Relaxed structures: Ta6AgAl

Biaxial strain was applied to Ta6AgAl in the (001) plane. Positive strain is tensile. The atoms and the rest of the lattice relaxed, so that the only stress is the imposed one.

Ta6AgAl (Pm-3), relaxed in LDA (GPAW):
{"group": "Pm-3", "cell": {"a": 5.121}, "sites": [["Ag", "1b", 0.5, 0.5, 0.5], ["Al", "1a", 0, 0, 0], ["Ta", "6g", 0, 0.2486, 0.5]]}

Ta6AgAl (Pm-3), -0.75% biaxial strain in the (001) plane, relaxed in LDA (GPAW):
{"group": "Pmmm", "cell": {"a": 5.082, "b": 5.082, "c": 5.148}, "sites": [["Ag", "1h", 0.5, 0.5, 0.5], ["Al", "1a", 0, 0, 0], ["Ta", "2j", 0.2478, 0, 0.5], ["Ta", "2o", 0.5, 0.2497, 0], ["Ta", "2r", 0, 0.5, 0.2484]]}

Ta6AgAl (Pm-3), +0.75% biaxial strain in the (001) plane, relaxed in LDA (GPAW):
{"group": "Pmmm", "cell": {"a": 5.094, "b": 5.159, "c": 5.159}, "sites": [["Ag", "1h", 0.5, 0.5, 0.5], ["Al", "1a", 0, 0, 0], ["Ta", "2j", 0.2488, 0, 0.5], ["Ta", "2o", 0.5, 0.2495, 0], ["Ta", "2r", 0, 0.5, 0.2476]]}

Ta6AgAl (Pm-3), +1.5% biaxial strain in the (001) plane, relaxed in LDA (GPAW):
{"group": "Pmmm", "cell": {"a": 5.069, "b": 5.197, "c": 5.197}, "sites": [["Ag", "1h", 0.5, 0.5, 0.5], ["Al", "1a", 0, 0, 0], ["Ta", "2j", 0.249, 0, 0.5], ["Ta", "2o", 0.5, 0.2503, 0], ["Ta", "2r", 0, 0.5, 0.2466]]}

Ta6AgAl (Pm-3), +1.5% biaxial strain in the (001) plane, other dimensions held, relaxed in LDA (GPAW):
{"group": "Pmmm", "cell": {"a": 5.121, "b": 5.197, "c": 5.197}, "sites": [["Ag", "1h", 0.5, 0.5, 0.5], ["Al", "1a", 0, 0, 0], ["Ta", "2j", 0.2488, 0, 0.5], ["Ta", "2o", 0.5, 0.2497, 0], ["Ta", "2r", 0, 0.5, 0.2474]]}
